Relaxed structures: InGaPSb

The amount of Sn in InGaPSb was varied, by putting it in place of one In atom in cells of 36 and 16 atoms. In each cell the atoms and the lattice relaxed.

Sn substituting for In in InGaPSb (P3m1), 11.1% Sn, relaxed in r2SCAN (VASP):
{"group": "R3m", "cell": {"a": 12.746, "c": 21.177}, "sites": [["Ga", "9b", 0.2209, 0.4418, 0.3415], ["Ga", "9b", 0.2209, 0.1105, 0.0077], ["Ga", "9b", 0.2217, 0.1108, 0.3405], ["In", "3a", 0, 0, 0.1574], ["In", "3a", 0, 0, 0.4904], ["In", "18c", 0.0015, 0.3311, 0.1569], ["P", "3a", 0, 0, 0.0366], ["P", "3a", 0, 0, 0.3702], ["P", "3a", 0, 0, 0.7057], ["P", "18c", 0.0002, 0.3344, 0.7032], ["Sb", "9b", 0.2201, 0.4402, 0.5473], ["Sb", "9b", 0.2207, 0.1104, 0.5489], ["Sb", "9b", 0.2215, 0.1108, 0.2149], ["Sn", "3a", 0, 0, 0.8271]]}

Sn substituting for In in InGaPSb (P3m1), 11.1% Sn, relaxed in PBEsol (VASP):
{"group": "R3m", "cell": {"a": 12.665, "c": 21.09}, "sites": [["Ga", "9b", 0.2211, 0.1105, 0.0079], ["Ga", "9b", 0.2211, 0.4422, 0.3423], ["Ga", "9b", 0.2218, 0.1109, 0.3408], ["In", "3a", 0, 0, 0.1567], ["In", "3a", 0, 0, 0.4899], ["In", "18c", 0.0018, 0.331, 0.1565], ["P", "3a", 0, 0, 0.036], ["P", "3a", 0, 0, 0.3698], ["P", "3a", 0, 0, 0.7057], ["P", "18c", 0.0002, 0.3345, 0.7029], ["Sb", "9b", 0.2195, 0.439, 0.5475], ["Sb", "9b", 0.2204, 0.1102, 0.5494], ["Sb", "9b", 0.2214, 0.1107, 0.2151], ["Sn", "3a", 0, 0, 0.8273]]}

Sn substituting for In in InGaPSb (P3m1), 11.1% Sn, relaxed in LDA (CP2K):
{"group": "R3m", "cell": {"a": 12.567, "c": 20.926}, "sites": [["Ga", "9b", 0.2209, 0.1105, 0.0076], ["Ga", "9b", 0.2211, 0.4422, 0.3423], ["Ga", "9b", 0.2217, 0.1109, 0.3406], ["In", "3a", 0, 0, 0.1569], ["In", "3a", 0, 0, 0.4901], ["In", "18c", 0.0019, 0.3312, 0.1567], ["P", "3a", 0, 0, 0.036], ["P", "3a", 0, 0, 0.3698], ["P", "3a", 0, 0, 0.7064], ["P", "18c", 0.0002, 0.3346, 0.7029], ["Sb", "9b", 0.22, 0.44, 0.5471], ["Sb", "9b", 0.2203, 0.1102, 0.5495], ["Sb", "9b", 0.2214, 0.1107, 0.215], ["Sn", "3a", 0, 0, 0.8279]]}

Sn substituting for In in InGaPSb (P3m1), 25% Sn, relaxed in r2SCAN (VASP):
16
Lattice="-2.129 -3.6872 -7.0464 2.1287 3.6874 -7.0464 8.5171 -0.001 0.0001" pbc="T T T"
Sb 2.181 1.268 -11.587
Sb 6.333 1.26 -11.548
Sn 0.006 -0.004 -10.452
In 4.246 -0.066 -10.331
P 0 0 -7.876
P 4.254 -0.011 -7.794
Ga 6.374 1.236 -7.266
Ga -0.003 -2.472 -7.248
Ga 4.263 -2.461 -7.192
Ga 2.139 1.238 -7.248
Sb 6.402 1.22 -4.586
Sb 2.122 1.164 -4.541
In 4.31 0.043 -3.285
In 8.472 0.025 -3.267
P 4.266 0.009 -0.747
P 8.51 0.003 -0.733

Sn substituting for In in InGaPSb (P3m1), 25% Sn, relaxed in PBEsol (VASP):
16
Lattice="-2.1166 -3.6645 -7.0088 2.1152 3.6653 -7.0088 8.4675 -0.0022 0.0007" pbc="T T T"
Sb 2.185 1.275 -11.529
Sb 6.272 1.265 -11.475
Sn 0.006 -0.003 -10.421
In 4.212 -0.09 -10.268
P 0.002 -0.001 -7.847
P 4.223 -0.018 -7.742
Ga 6.342 1.225 -7.264
Ga 0 -2.446 -7.215
Ga 2.118 1.223 -7.215
Ga 4.232 -2.443 -7.142
Sb 6.382 1.202 -4.589
Sb 2.105 1.135 -4.52
In 4.3 0.062 -3.259
In 8.418 0.027 -3.217
P 4.243 0.016 -0.733
P 8.456 0.004 -0.697

Sn substituting for In in InGaPSb (P3m1), 25% Sn, relaxed in LDA (CP2K):
16
Lattice="-2.1007 -3.6365 -6.9496 2.0989 3.6375 -6.9496 8.4034 -0.0024 0.001" pbc="T T T"
Sb 6.242 1.245 -11.371
Sb 2.156 1.257 -11.426
Sn 0.008 -0.005 -10.334
In 4.182 -0.082 -10.188
P 0.002 -0.001 -7.784
P 4.191 -0.016 -7.676
Ga 6.291 1.217 -7.194
Ga -0.004 -2.431 -7.15
Ga 4.203 -2.426 -7.078
Ga 2.103 1.219 -7.15
Sb 2.09 1.141 -4.476
Sb 6.327 1.196 -4.545
In 8.354 0.026 -3.207
In 4.263 0.055 -3.238
P 4.21 0.015 -0.726
P 8.393 0.004 -0.701
